Relaxed structures: HfZrO4

Hydrostatic pressure was applied to HfZrO4. The atoms and the lattice relaxed at each pressure.

HfZrO4 (I-4m2), relaxed in MS-B86bl (VASP):
{"group": "I-4m2", "cell": {"a": 4.007, "c": 10.679}, "sites": [["Hf", "2d", 0, 0.5, 0.75], ["O", "4e", 0, 0, 0.2033], ["O", "4f", 0, 0.5, 0.5509], ["Zr", "2a", 0, 0, 0]]}

HfZrO4 (I-4m2), at 2.5 GPa, relaxed in r2SCAN (VASP):
{"group": "I-4m2", "cell": {"a": 3.984, "c": 10.527}, "sites": [["Hf", "2d", 0, 0.5, 0.75], ["O", "4e", 0, 0, 0.2046], ["O", "4f", 0, 0.5, 0.5498], ["Zr", "2a", 0, 0, 0]]}

HfZrO4 (I-4m2), at 2.5 GPa, relaxed in PBEsol (VASP):
{"group": "I-4m2", "cell": {"a": 3.974, "c": 10.493}, "sites": [["Hf", "2d", 0, 0.5, 0.75], ["O", "4e", 0, 0, 0.2043], ["O", "4f", 0, 0.5, 0.5494], ["Zr", "2a", 0, 0, 0]]}

HfZrO4 (I-4m2), at 2.5 GPa, relaxed in MS-B86bl (VASP):
{"group": "I-4m2", "cell": {"a": 3.993, "c": 10.608}, "sites": [["Hf", "2d", 0, 0.5, 0.75], ["O", "4e", 0, 0, 0.2039], ["O", "4f", 0, 0.5, 0.5503], ["Zr", "2a", 0, 0, 0]]}

HfZrO4 (I-4m2), at 5 GPa, relaxed in r2SCAN (VASP):
{"group": "I-4m2", "cell": {"a": 3.972, "c": 10.459}, "sites": [["Hf", "2d", 0, 0.5, 0.75], ["O", "4e", 0, 0, 0.2052], ["O", "4f", 0, 0.5, 0.5491], ["Zr", "2a", 0, 0, 0]]}

HfZrO4 (I-4m2), at 5 GPa, relaxed in PBEsol (VASP):
{"group": "I-4m2", "cell": {"a": 3.963, "c": 10.42}, "sites": [["Hf", "2d", 0, 0.5, 0.75], ["O", "4e", 0, 0, 0.205], ["O", "4f", 0, 0.5, 0.5487], ["Zr", "2a", 0, 0, 0]]}

HfZrO4 (I-4m2), at 5 GPa, relaxed in MS-B86bl (VASP):
{"group": "I-4m2", "cell": {"a": 3.981, "c": 10.537}, "sites": [["Hf", "2d", 0, 0.5, 0.75], ["O", "4e", 0, 0, 0.2045], ["O", "4f", 0, 0.5, 0.5497], ["Zr", "2a", 0, 0, 0]]}

HfZrO4 (I-4m2), at 7.5 GPa, relaxed in r2SCAN (VASP) (doubtful: two programs disagree under PBEsol):
{"group": "I-4m2", "cell": {"a": 3.962, "c": 10.39}, "sites": [["Hf", "2d", 0, 0.5, 0.75], ["O", "4e", 0, 0, 0.2058], ["O", "4f", 0, 0.5, 0.5485], ["Zr", "2a", 0, 0, 0]]}

HfZrO4 (I-4m2), at 7.5 GPa, relaxed in PBEsol (VASP) (doubtful: two programs disagree under PBEsol):
{"group": "I-4m2", "cell": {"a": 3.953, "c": 10.348}, "sites": [["Hf", "2d", 0, 0.5, 0.75], ["O", "4e", 0, 0, 0.2057], ["O", "4f", 0, 0.5, 0.548], ["Zr", "2a", 0, 0, 0]]}

HfZrO4 (I-4m2), at 7.5 GPa, relaxed in MS-B86bl (VASP):
{"group": "I-4m2", "cell": {"a": 3.97, "c": 10.466}, "sites": [["Hf", "2d", 0, 0.5, 0.75], ["O", "4e", 0, 0, 0.2051], ["O", "4f", 0, 0.5, 0.549], ["Zr", "2a", 0, 0, 0]]}

HfZrO4 (I-4m2), at 10 GPa, relaxed in r2SCAN (VASP):
{"group": "I-4m2", "cell": {"a": 3.953, "c": 10.321}, "sites": [["Hf", "2d", 0, 0.5, 0.75], ["O", "4e", 0, 0, 0.2065], ["O", "4f", 0, 0.5, 0.5478], ["Zr", "2a", 0, 0, 0]]}

HfZrO4 (I-4m2), at 10 GPa, relaxed in PBEsol (VASP):
{"group": "I-4m2", "cell": {"a": 3.944, "c": 10.275}, "sites": [["Hf", "2d", 0, 0.5, 0.75], ["O", "4e", 0, 0, 0.2064], ["O", "4f", 0, 0.5, 0.5472], ["Zr", "2a", 0, 0, 0]]}

HfZrO4 (I-4m2), at 10 GPa, relaxed in MS-B86bl (VASP):
{"group": "I-4m2", "cell": {"a": 3.96, "c": 10.395}, "sites": [["Hf", "2d", 0, 0.5, 0.75], ["O", "4e", 0, 0, 0.2058], ["O", "4f", 0, 0.5, 0.5483], ["Zr", "2a", 0, 0, 0]]}
